Relaxed structures: MnFe14Si

A uniaxial stress strained MnFe14Si along [100]. Positive strain is tensile. Indices refer to the conventional cell of the ordered crystal (Cmmm). The atoms and the rest of the lattice relaxed, so that the only stress is the imposed one.

MnFe14Si (Cmmm), +0.75% uniaxial strain along [100], spin-polarized, relaxed in PBEsol (VASP):
{"group": "Cmmm", "cell": {"a": 5.602, "b": 7.839, "c": 7.857}, "sites": [["Fe", "2c", 0, 0.5, 0.5], ["Fe", "2d", 0, 0, 0.5], ["Fe", "4e", 0.25, 0.25, 0], ["Fe", "4f", 0.25, 0.25, 0.5], ["Fe", "8n", 0, 0.2512, 0.2478], ["Fe", "8o", 0.2494, 0, 0.25], ["Mn", "2a", 0, 0, 0], ["Si", "2b", 0, 0.5, 0]]}

MnFe14Si (Cmmm), +1.5% uniaxial strain along [100], spin-polarized, relaxed in PBEsol (VASP):
{"group": "Cmmm", "cell": {"a": 5.644, "b": 7.817, "c": 7.836}, "sites": [["Fe", "2c", 0, 0.5, 0.5], ["Fe", "2d", 0, 0, 0.5], ["Fe", "4e", 0.25, 0.25, 0], ["Fe", "4f", 0.25, 0.25, 0.5], ["Fe", "8n", 0, 0.2513, 0.2477], ["Fe", "8o", 0.2493, 0, 0.2499], ["Mn", "2a", 0, 0, 0], ["Si", "2b", 0, 0.5, 0]]}

MnFe14Si (Cmmm), +2.25% uniaxial strain along [100], spin-polarized, relaxed in PBEsol (VASP):
{"group": "Cmmm", "cell": {"a": 5.685, "b": 7.795, "c": 7.815}, "sites": [["Fe", "2c", 0, 0.5, 0.5], ["Fe", "2d", 0, 0, 0.5], ["Fe", "4e", 0.25, 0.25, 0], ["Fe", "4f", 0.25, 0.25, 0.5], ["Fe", "8n", 0, 0.2514, 0.2477], ["Fe", "8o", 0.2491, 0, 0.2497], ["Mn", "2a", 0, 0, 0], ["Si", "2b", 0, 0.5, 0]]}

MnFe14Si (Cmmm), +2.25% uniaxial strain along [100], other dimensions held, spin-polarized, relaxed in PBEsol (VASP):
{"group": "Cmmm", "cell": {"a": 5.685, "b": 7.862, "c": 7.878}, "sites": [["Fe", "2c", 0, 0.5, 0.5], ["Fe", "2d", 0, 0, 0.5], ["Fe", "4e", 0.25, 0.25, 0], ["Fe", "4f", 0.25, 0.25, 0.5], ["Fe", "8n", 0, 0.2514, 0.2477], ["Fe", "8o", 0.2491, 0, 0.2499], ["Mn", "2a", 0, 0, 0], ["Si", "2b", 0, 0.5, 0]]}
